Tetragonal LaBiGa2O6 from first principles

This crystal was modelled from LaYAl2O6 (P4/mmm; itself made from LaAlO3 by substitution) by replacing Al by Ga, then replacing Y by Bi.

Method
PBE: plane-wave DFT (VASP), gave the structure
HSE06@PBE: hybrid DFT (GPAW), at the PBE geometry
SevenNet-0: machine-learned potential, relaxed for itself

Computing times, on virtual CPUs of a shared server
Method | k-points | One run
PBE (VASP) | 7×7×3 | not given
HSE06@PBE (GPAW) | 4×4×2 | 7.2 min on 2 CPUs
SevenNet-0 | n/a | under 1 s on 1 CPU
One run is the wall time to compute the 10-atom cell from scratch, at fixed geometry with those k-points, plus any analysis of its bands, orbitals and charges, which differs between methods.

A machine-learned potential finds that this structure, once disturbed, distorts and gains at least 109 meV per atom. Spin-orbit coupling is left out of the properties listed below, though the crystal holds Bi.

Properties
Property | Method and value
Band gap (eV) | PBE gives 2.53, HSE06@PBE gives 3.90
Formation energy (eV/atom) | PBE gives −1.969, SevenNet-0 gives −1.991
Volume per atom (Å³) | PBE gives 11.95, SevenNet-0 gives 11.96
Bulk modulus (GPa) | PBE gives 173, SevenNet-0 gives 174
Long-wavelength refractive index | PBE gives 2.57
Shear modulus (GPa) | PBE gives 92, SevenNet-0 gives 81

In PBE the gap is indirect; the valence edge is mainly O p.

Stability
At 0 K, PBE finds it unstable, with imaginary vibration at the zone centre (down to 167i cm⁻¹).

Structure
The crystal is tetragonal (P4/mmm). Its primitive cell in JSON:
{"lattice_angstrom": [[3.9118, 0.0, 0.0], [0.0, 3.9118, 0.0], [0.0, 0.0, 7.8111]], "species": ["O", "O", "O", "O", "O", "O", "Ga", "Ga", "Bi", "La"], "fractional": [[0.5, 0.0, 0.7512], [0.0, 0.5, 0.7512], [0.0, 0.0, 0.0], [0.5, 0.0, 0.2488], [0.0, 0.5, 0.2488], [0.0, 0.0, 0.5], [0.0, 0.0, 0.7488], [0.0, 0.0, 0.2512], [0.5, 0.5, 0.5], [0.5, 0.5, 0.0]]}